Relaxed structures: Sr2FeTaO6

A uniaxial stress strained Sr2FeTaO6 along [100]. Positive strain is tensile. Indices refer to the conventional cell of the ordered crystal (P4/mmm). The atoms and the rest of the lattice relaxed, so that the only stress is the imposed one.

Sr2FeTaO6 (P4/mmm), -1.6% uniaxial strain along [100], spin-polarized, relaxed in r2SCAN (VASP):
{"group": "Pmmm", "cell": {"a": 3.898, "b": 3.974, "c": 8.141}, "sites": [["Fe", "1a", 0, 0, 0], ["O", "1b", 0.5, 0, 0], ["O", "1d", 0.5, 0, 0.5], ["O", "1e", 0, 0.5, 0], ["O", "1g", 0, 0.5, 0.5], ["O", "2q", 0, 0, 0.2589], ["Sr", "2t", 0.5, 0.5, 0.2182], ["Ta", "1c", 0, 0, 0.5]]}

Sr2FeTaO6 (P4/mmm), -1.6% uniaxial strain along [100], spin-polarized, relaxed in PBEsol (VASP) (doubtful):
{"group": "Pmmm", "cell": {"a": 3.86, "b": 3.933, "c": 8.064}, "sites": [["Fe", "1a", 0, 0, 0], ["O", "1b", 0.5, 0, 0], ["O", "1d", 0.5, 0, 0.5], ["O", "1e", 0, 0.5, 0], ["O", "1g", 0, 0.5, 0.5], ["O", "2q", 0, 0, 0.2562], ["Sr", "2t", 0.5, 0.5, 0.2179], ["Ta", "1c", 0, 0, 0.5]]}

Sr2FeTaO6 (P4/mmm), -0.8% uniaxial strain along [100], spin-polarized, relaxed in r2SCAN (VASP):
{"group": "Pmmm", "cell": {"a": 3.93, "b": 3.968, "c": 8.12}, "sites": [["Fe", "1a", 0, 0, 0], ["O", "1b", 0.5, 0, 0], ["O", "1d", 0.5, 0, 0.5], ["O", "1e", 0, 0.5, 0], ["O", "1g", 0, 0.5, 0.5], ["O", "2q", 0, 0, 0.2587], ["Sr", "2t", 0.5, 0.5, 0.2182], ["Ta", "1c", 0, 0, 0.5]]}

Sr2FeTaO6 (P4/mmm), -0.8% uniaxial strain along [100], spin-polarized, relaxed in PBEsol (VASP) (doubtful):
{"group": "Pmmm", "cell": {"a": 3.892, "b": 3.928, "c": 8.039}, "sites": [["Fe", "1a", 0, 0, 0], ["O", "1b", 0.5, 0, 0], ["O", "1d", 0.5, 0, 0.5], ["O", "1e", 0, 0.5, 0], ["O", "1g", 0, 0.5, 0.5], ["O", "2q", 0, 0, 0.2558], ["Sr", "2t", 0.5, 0.5, 0.218], ["Ta", "1c", 0, 0, 0.5]]}

Sr2FeTaO6 (P4/mmm), +0.8% uniaxial strain along [100], spin-polarized, relaxed in r2SCAN (VASP):
{"group": "Pmmm", "cell": {"a": 3.956, "b": 3.993, "c": 8.081}, "sites": [["Fe", "1f", 0.5, 0.5, 0], ["O", "1b", 0.5, 0, 0], ["O", "1d", 0.5, 0, 0.5], ["O", "1e", 0, 0.5, 0], ["O", "1g", 0, 0.5, 0.5], ["O", "2t", 0.5, 0.5, 0.2582], ["Sr", "2q", 0, 0, 0.2183], ["Ta", "1h", 0.5, 0.5, 0.5]]}

Sr2FeTaO6 (P4/mmm), +0.8% uniaxial strain along [100], spin-polarized, relaxed in PBEsol (VASP) (doubtful):
{"group": "Pmmm", "cell": {"a": 3.919, "b": 3.954, "c": 7.984}, "sites": [["Fe", "1f", 0.5, 0.5, 0], ["O", "1b", 0.5, 0, 0], ["O", "1d", 0.5, 0, 0.5], ["O", "1e", 0, 0.5, 0], ["O", "1g", 0, 0.5, 0.5], ["O", "2t", 0.5, 0.5, 0.2548], ["Sr", "2q", 0, 0, 0.2182], ["Ta", "1h", 0.5, 0.5, 0.5]]}

Sr2FeTaO6 (P4/mmm), +1.6% uniaxial strain along [100], spin-polarized, relaxed in r2SCAN (VASP):
{"group": "Pmmm", "cell": {"a": 3.95, "b": 4.025, "c": 8.063}, "sites": [["Fe", "1f", 0.5, 0.5, 0], ["O", "1b", 0.5, 0, 0], ["O", "1d", 0.5, 0, 0.5], ["O", "1e", 0, 0.5, 0], ["O", "1g", 0, 0.5, 0.5], ["O", "2t", 0.5, 0.5, 0.2579], ["Sr", "2q", 0, 0, 0.2183], ["Ta", "1h", 0.5, 0.5, 0.5]]}

Sr2FeTaO6 (P4/mmm), +1.6% uniaxial strain along [100], spin-polarized, relaxed in PBEsol (VASP) (doubtful):
{"group": "Pmmm", "cell": {"a": 3.915, "b": 3.986, "c": 7.953}, "sites": [["Fe", "1f", 0.5, 0.5, 0], ["O", "1b", 0.5, 0, 0], ["O", "1d", 0.5, 0, 0.5], ["O", "1e", 0, 0.5, 0], ["O", "1g", 0, 0.5, 0.5], ["O", "2t", 0.5, 0.5, 0.2542], ["Sr", "2q", 0, 0, 0.2182], ["Ta", "1h", 0.5, 0.5, 0.5]]}

Sr2FeTaO6 (P4/mmm), +1.6% uniaxial strain along [100], other dimensions held, spin-polarized, relaxed in r2SCAN (VASP):
{"group": "Pmmm", "cell": {"a": 3.962, "b": 4.025, "c": 8.1}, "sites": [["Fe", "1f", 0.5, 0.5, 0], ["O", "1b", 0.5, 0, 0], ["O", "1d", 0.5, 0, 0.5], ["O", "1e", 0, 0.5, 0], ["O", "1g", 0, 0.5, 0.5], ["O", "2t", 0.5, 0.5, 0.2585], ["Sr", "2q", 0, 0, 0.2181], ["Ta", "1h", 0.5, 0.5, 0.5]]}

Sr2FeTaO6 (P4/mmm), +1.6% uniaxial strain along [100], other dimensions held, spin-polarized, relaxed in PBEsol (VASP):
{"group": "Pmmm", "cell": {"a": 3.923, "b": 3.986, "c": 8.012}, "sites": [["Fe", "1f", 0.5, 0.5, 0], ["O", "1b", 0.5, 0, 0], ["O", "1d", 0.5, 0, 0.5], ["O", "1e", 0, 0.5, 0], ["O", "1g", 0, 0.5, 0.5], ["O", "2t", 0.5, 0.5, 0.2556], ["Sr", "2q", 0, 0, 0.2179], ["Ta", "1h", 0.5, 0.5, 0.5]]}
